Relaxed structures: ZnS

One point defect at a time was put into ZnS: Zn vacancy; O interstitial. The perfect cell has 32 atoms. Its lattice was held, and the atoms relaxed.

A neutral O interstitial in ZnS (F-43m), 32-atom cell, relaxed in PBEsol (VASP):
33
Lattice="-5.361 -5.361 5.361 -5.361 5.361 -5.361 -5.361 -5.361 -5.361" pbc="T T T"
Zn -10.624 -2.627 -7.98
S -9.311 -3.981 -6.672
Zn -10.667 -5.314 -5.36
Zn -7.992 -2.625 -5.363
S -12.02 -3.983 -4.028
S -6.677 -3.994 -4.049
S -9.338 -1.313 -4.013
S -9.343 -6.553 -3.933
S -6.553 1.379 -3.933
Zn -10.662 -7.994 -2.702
Zn -13.327 -5.375 -2.742
Zn -10.67 -2.66 -2.684
Zn -5.375 -2.605 -2.742
Zn -7.994 0.06 -2.702
Zn -7.988 -5.263 -2.619
S -4.273 -4.273 -1.588
S -6.752 -6.752 -1.342
S -12.013 -6.651 -1.338
S -9.342 -3.95 -1.311
S -6.651 -1.291 -1.338
O -3.752 -3.752 -0.153
Zn -8.064 -8.064 0.013
Zn -10.675 -5.306 0.001
Zn -7.986 -2.631 -0.002
Zn -5.477 -5.477 0.075
Zn -2.435 -2.435 0.255
S -9.344 -6.658 1.333
S -6.674 -3.977 1.348
S -9.355 -1.316 1.312
Zn -8.021 -5.309 2.677
S -6.67 -6.67 3.994
S -4.01 -4.01 4.002
Zn -5.336 -5.336 5.335
